Trigonal MoSe2F from first principles

This crystal was modelled from CrTe2F (R-3m) by replacing Cr by Mo, then replacing Te by Se.

We optimised the atoms and lattice with plane-wave r2SCAN in VASP, keeping the symmetry. We then ran the hybrid HSE06 (VASP) and RPA@r2SCAN (VASP) on the result. For comparison we relaxed it with PBEsol (GPAW).

Computing times, on virtual CPUs of a shared AMD EPYC server
Method | k-points | One run
r2SCAN (VASP) | 13×13×13 | not given
r2SCAN (GPAW) | 13×13×13 | 18 min on 8 CPUs
PBEsol (GPAW) | 13×13×13 | 9.8 min on 4 CPUs
SCAN+rVV10 (VASP) | 13×13×13 | not given
HSE06 (VASP) | 10×10×10 | not given
RPA@r2SCAN (VASP) | n/a | not given
PBEsol+DMFT (w2dynamics) | 12×12×12 | not given
One run is the wall time to compute the 4-atom cell from scratch, at fixed geometry with those k-points, plus any analysis of its bands, orbitals and charges, which differs between methods. HSE06 (VASP) takes its exact exchange from every second k-point along each axis. The RPA's time for a cell covers about twenty starts of its program, on the primitive cell and several k-meshes, which count as one run. DMFT's k-points and times are for primitive cells, which can have fewer atoms, and one run covers its bands and all the iterations of its loop.

The RPA's numerical error is about 5 meV per atom in a crystal with a clear gap and 15 in one without, or at times three times that, so it doesn't resolve smaller differences. HSE06 tends to make a metal's bands too wide and its moments too large, so a GGA is often nearer to measurement. The density of states is a broadened average over interpolated bands, and can be 20% or more from the value at the Fermi level itself. A review of the runs doubts the formation energy and density of states, as the cell's symmetry or starting geometry may have kept it from a lower structure.

Method | Formation energy (eV/atom) | Volume per atom (Å³) | Density of states within 0.4 eV of E_F (states/eV per atom)
r2SCAN | −0.567 | 18.98 | 0.52
HSE06 | n/a | n/a | 0.42
PBEsol | −0.599 | 18.24 | 0.50
RPA@r2SCAN | −0.462 | n/a | n/a

It has no band gap in r2SCAN, and the states at the Fermi level are mainly Mo d and Se p. It has none in HSE06 either. Dynamical mean-field theory (PBEsol+DMFT in w2dynamics; U = 3.7 eV and J = 0.53 eV on Mo d; a static U of 12 eV on F p and 3 eV on Se p) describes the paramagnet at 600 K. Such results depend on U and J, and some true Mott insulators stay metals. The paramagnet is a Fermi liquid. It has a mass enhancement of 1.1 and no large unscreened d moment.

At 0 K, the machine-learned potential PET-MAD-S 1.6 finds it unstable against strain.

data_MoSe2F
_symmetry_space_group_name_H-M 'R-3m'
_symmetry_Int_Tables_number 166
_cell_length_a 3.355
_cell_length_b 3.355
_cell_length_c 23.366
_cell_angle_alpha 90
_cell_angle_beta 90
_cell_angle_gamma 120
loop_
_atom_site_label
_atom_site_fract_x
_atom_site_fract_y
_atom_site_fract_z
F1 0 0 0.5
Mo1 0 0 0
Se1 0 0 0.4041